Orthorhombic CdHg3I8 from first principles

The starting structure is that of HgI2 (P4_2/nmc), with 1/4 of the Hg replaced by Cd in one ordered arrangement.

The geometry is from PBE+D3(BJ) (VASP, 450 eV cutoff) under symmetry constraints. Single-point runs followed with the hybrid HSE06@PBE (GPAW). Values from the machine-learned potential MACE-MPA-0+D3(BJ) follow a separate relaxation.

Computing times, on virtual CPUs of a shared server
Method | k-points | One run
PBE+D3(BJ) (VASP) | 6×3×2 | not given
GLLB-SC (GPAW) | 6×3×2 | 4.1 min on 2 CPUs
HSE06@PBE (GPAW) | 3×2×1 | 92 s on 4 CPUs
MACE-MPA-0+D3(BJ) | n/a | under 1 s on 1 CPU
One run is the wall time to compute the 12-atom cell from scratch, at fixed geometry with those k-points, plus any analysis of its bands, orbitals and charges, which differs between methods.

Spin-orbit coupling is left out of the properties listed below, though the crystal holds Hg and I. The formation energy's elemental references include the I2 molecule.

Property | Method and value
Band gap (eV) | PBE+D3(BJ) gives 1.22, HSE06@PBE gives 2.11
Formation energy (eV/atom) | PBE+D3(BJ) gives −0.629, MACE-MPA-0+D3(BJ) gives −0.668
Volume per atom (Å³) | PBE+D3(BJ) gives 40.22, MACE-MPA-0+D3(BJ) gives 40.33
Harmonic-mean electron mass (m_e) | PBE+D3(BJ) gives 0.198
Harmonic-mean hole mass (m_e) | PBE+D3(BJ) gives 0.47

In PBE+D3(BJ) the gap is direct; the valence edge is mainly I p; the conduction edge is mainly Hg s and I p.

At 0 K, MACE-MPA-0+D3(BJ) finds a vibration that is very soft or unstable.

The crystal is orthorhombic (Pmm2). Its primitive cell in extended XYZ format, in Å:
12
Lattice="4.4101 0 0 0 8.8157 0 0 0 12.4137" pbc="T T T"
Cd 0 4.408 6.199
I 2.205 0 1.785
I 2.205 0 8.004
I 0 2.213 4.435
I 0 2.206 10.628
I 2.205 4.408 1.786
I 2.205 4.408 7.952
I 0 6.603 4.435
I 0 6.61 10.628
Hg 0 0 6.217
Hg 2.205 2.202 12.413
Hg 2.205 6.614 12.413

Cd has 4 I at 2.82 Å; Hg has 4 I at 2.83 to 2.84 Å.